Relaxed structures: B4PN3

One point defect at a time was put into B4PN3: P-on-N antisite; P vacancy. The perfect cell has 64 atoms. Its lattice was held, and the atoms relaxed.

A neutral P-on-N antisite in B4PN3 (P-43m), 64-atom cell, relaxed in PBE (Quantum ESPRESSO):
{"group": "P-42m", "cell": {"a": 7.793, "c": 7.793}, "sites": [["B", "4n", 0.1135, 0.1135, 0.8678], ["B", "4n", 0.1152, 0.1152, 0.3636], ["B", "4n", 0.3703, 0.3703, 0.8437], ["B", "4n", 0.3839, 0.3839, 0.3682], ["B", "8o", 0.1124, 0.3848, 0.6321], ["B", "8o", 0.1154, 0.3856, 0.1349], ["N", "1a", 0, 0, 0], ["N", "1b", 0.5, 0.5, 0.5], ["N", "1c", 0, 0, 0.5], ["N", "2e", 0, 0.5, 0], ["N", "2f", 0, 0.5, 0.5], ["N", "8o", 0.001, 0.2496, 0.2489], ["N", "8o", 0.2439, 0.4983, 0.7431], ["P", "1d", 0.5, 0.5, 0], ["P", "4n", 0.2483, 0.2483, 0.5001], ["P", "4n", 0.2487, 0.2487, 0.9992]]}

A neutral P vacancy in B4PN3 (P-43m), 64-atom cell, spin-polarized, relaxed in PBE (Quantum ESPRESSO):
{"group": "P-43m", "cell": {"a": 7.793}, "sites": [["B", "4e", 0.1299, 0.1299, 0.8701], ["B", "4e", 0.3649, 0.3649, 0.3649], ["B", "12i", 0.1336, 0.1336, 0.3621], ["B", "12i", 0.1364, 0.3638, 0.6362], ["N", "12i", 0.0009, 0.2435, 0.2435], ["N", "12i", 0.2495, 0.2495, 0.4998], ["P", "1b", 0.5, 0.5, 0.5], ["P", "3c", 0, 0.5, 0.5], ["P", "3d", 0, 0, 0.5]]}
